Computed properties of TiPt4Al (Cmmm)

TiPt4Al was modelled from TiCu4Al (Cmmm) by replacing Cu by Pt.

Our DFT code relaxed the cell in r2SCAN, with our DFT code's soft PAW datasets, plane waves to 500 eV, Gaussian smearing of 0.1 eV. That geometry also served for RPA@r2SCAN (VASP). A copy was also relaxed with the hybrid HSE06 (our DFT code) and PBEsol (our DFT code).

Computing times, on virtual CPUs of a shared AMD EPYC server
Method | k-points | One run
r2SCAN (our DFT code) | 10×10×9 | 60 s on 1 CPU
PBEsol (our DFT code) | 10×10×9 | 52 s on 1 CPU
TM (VASP) | 10×10×9 | not given
r2SCAN+SOC (our DFT code) | 10×10×9 | 1.9 min on 2 CPUs
HSE06 (our DFT code) | 8×8×7 | 46 s on 6 CPUs
RPA@r2SCAN (VASP) | n/a | not given
One run is the wall time to compute the 6-atom cell from scratch, at fixed geometry with those k-points, plus any analysis of its bands, orbitals and charges, which differs between methods. The RPA's time for a cell covers about twenty starts of its program, on the primitive cell and several k-meshes, which count as one run.

The cell's proportions changed by 50% as it relaxed. The RPA's numerical error is about 5 meV per atom in a crystal with a clear gap and 15 in one without, or at times three times that, so it doesn't resolve smaller differences. HSE06 tends to make a metal's bands too wide and its moments too large, so a GGA is often nearer to measurement. The density of states is a broadened average over interpolated bands, and can be 20% or more from the value at the Fermi level itself.

The crystal is orthorhombic (Cmmm). Its primitive cell in POSCAR format:
TiPt4Al
1.0
2.0284 -5.5937 0
2.0284 5.5937 0
0 0 3.9817
Al Ti Pt
1 1 4
Direct
0.5 0.5 0.5
0 0 0
0.6505 0.3495 0
0.3495 0.6505 0
0.8449 0.1551 0.5
0.1551 0.8449 0.5

Property | Method and value
Formation energy (eV/atom) | r2SCAN gives −0.872, HSE06 gives −0.968, PBEsol gives −0.807, RPA@r2SCAN gives −0.818
Volume per atom (Å³) | r2SCAN gives 15.06, HSE06 gives 14.95, PBEsol gives 14.80
Bulk modulus (GPa) | PBEsol gives 228
Density of states at E_F (states/eV per atom) | r2SCAN gives 0.41, HSE06 gives 0.34, PBEsol gives 0.44
Shear modulus (GPa) | PBEsol gives 69
Debye temperature from elasticity (K) | PBEsol gives 284
Highest phonon at Γ (cm⁻¹) | r2SCAN gives 360, HSE06 gives 367, PBEsol gives 361

It has no band gap in r2SCAN, and the states at the Fermi level are mainly Pt d and Ti d. It has none in HSE06 either. The force field EAM disagrees on the shear modulus, giving 47 GPa.

At 0 K, r2SCAN finds no imaginary vibration at the zone centre.